ZrAl2Ge (Pmm2)

This crystal was built from ZrAl2Sn (Pmm2; itself made from HfZr by substitution) by replacing Sn by Ge.

Method
VASP relaxed the cell in PBE, with PBE PAW potentials (Al, Ge_d, Zr_sv), a 500 eV cutoff, Gaussian smearing of 0.1 eV.

Computing times, on virtual CPUs of a shared server
Method | k-points | One run
PBE (VASP) | 12×7×7 | 93 s on 1 CPU
One run is the wall time to compute the 4-atom cell from scratch, at fixed geometry with those k-points, plus any analysis of its bands, orbitals and charges, which differs between methods.

A machine-learned potential finds that this structure, once disturbed, distorts and gains at least 34 meV per atom. The density of states is a broadened average over interpolated bands, and can be 20% or more from the value at the Fermi level itself. In a related crystal, the mean Fermi velocity still moved on a denser k-mesh. The Fermi velocity is from interpolated bands, which at times puts it 10 to 20% too low.

Structure
Orthorhombic, Pmm2 (No. 25), with a = 2.977 Å, b = 5.012 Å, c = 4.874 Å
Al 1d (1/2, 1/2, 0.161), 1b (0, 1/2, 0.669)
Zr 1c (1/2, 0, 0.498)
Ge 1a (0, 0, 0.004)

Properties
Method | Formation energy (eV/atom) | Volume per atom (Å³) | Density of states at E_F (states/eV per atom) | Mean Fermi velocity (10⁵ m/s)
PBE | −0.267 | 18.18 | 0.39 | 5.4

It has no band gap in PBE. The machine-learned potential SevenNet-0 has no result, as it relaxes the parent to another structure.